Crystal record: SnZr2CGe2 (P3m1)

SnZr2CGe2 was modelled from SnSi2CGe2 (P3m1; itself made from SiGe by substitution) by replacing Si by Zr.

How was it computed?
Structure relaxed by rev-vdW-DF2 in the program VASP. Relaxed separately: r2SCAN+rVV10 (VASP).

Computing times, on virtual CPUs of a shared server
Method | k-points | One run
rev-vdW-DF2 (VASP) | 11×11×3 | 2.9 min on 8 CPUs
r2SCAN+rVV10 (VASP) | 11×11×3 | 5.8 min on 8 CPUs
One run is the wall time to compute the 6-atom cell from scratch, at fixed geometry with those k-points, plus any analysis of its bands, orbitals and charges, which differs between methods.

A machine-learned potential finds that this structure, once disturbed, distorts and gains at least 308 meV per atom. The density of states is a broadened average over interpolated bands, and can be 20% or more from the value at the Fermi level itself. The formation energy's elemental references include diamond-cubic C.

Where are the atoms?
The crystal is trigonal (P3m1). Its primitive cell in extended XYZ format, in Å:
6
Lattice="3.3022 0 0 -1.6511 2.8598 0 0 0 13.8195" pbc="T T T"
C 0 1.907 5.675
Zr 0 0 13.61
Zr 1.651 0.953 4.794
Ge 1.651 0.953 2.005
Ge 0 0 10.9
Sn 0 1.907 7.929

What does the calculation predict?
Method | Formation energy (eV/atom) | Volume per atom (Å³) | Density of states at E_F (states/eV per atom)
rev-vdW-DF2 | 0.164 | 21.75 | 0.56
r2SCAN+rVV10 | 0.207 | 21.66 | 0.51

It has no band gap in rev-vdW-DF2, and the states at the Fermi level are mainly Zr d and Ge p.

What is known of its stability?
At 0 K, local-orbital LDA in the program CP2K finds it unstable, with imaginary vibration at the zone centre (down to 87i cm⁻¹). In rev-vdW-DF2 it is unstable against its elements.